Tetragonal Cu3Co from first principles

This crystal was modelled from Fe3Co (P4/mmm) by replacing Fe by Cu.

Method
PBE: plane-wave DFT (Quantum ESPRESSO), gave the structure
PET-OMat-S: machine-learned potential, relaxed for itself
r2SCAN: meta-GGA DFT (VASP), at the PBE geometry

Computing times, on virtual CPUs of a shared server
Method | k-points | One run
PBE (Quantum ESPRESSO) | 10×10×14 | 1.7 min on 8 CPUs
r2SCAN (VASP) | 10×10×14 | not given
PET-OMat-S | n/a | 1 s on 1 CPU
One run is the wall time to compute the 4-atom cell from scratch, at fixed geometry with those k-points, plus any analysis of its bands, orbitals and charges, which differs between methods.

A machine-learned potential finds that this structure, once disturbed, distorts and gains at least 44 meV per atom. The density of states is a broadened average over interpolated bands, and can be 20% or more from the value at the Fermi level itself. Bulk Cu3Co was computed with parallel spins. At its relaxed geometry under PBE, one antiparallel start ends about 180 meV per magnetic atom higher, and no other order was tried.

Structure
data_Cu3Co
_symmetry_space_group_name_H-M 'P4/mmm'
_symmetry_Int_Tables_number 123
_cell_length_a 4.271
_cell_length_b 4.271
_cell_length_c 2.579
_cell_angle_alpha 90
_cell_angle_beta 90
_cell_angle_gamma 90
loop_
_atom_site_label
_atom_site_fract_x
_atom_site_fract_y
_atom_site_fract_z
Cu1 0.5 0.5 0
Cu2 0 0.5 0.5
Co1 0 0 0

Properties
Property | Method and value
Formation energy (eV/atom) | PBE gives 0.182, PET-OMat-S gives 0.169
Spin moment per atom (μB) | PBE gives 0.38, r2SCAN gives 0.46
Volume per atom (Å³) | PBE gives 11.76, PET-OMat-S gives 11.63
Density of states at E_F (states/eV per atom) | PBE gives 0.88, r2SCAN gives 0.38

It has no band gap in PBE, and the states at the Fermi level are mainly Co d. Local-orbital PBEsol in the program CP2K has no result, as it didn't converge within the allowed steps.

Stability
At 0 K, PET-OMat-S finds it unstable against strain. In PBE it is unstable against its elements.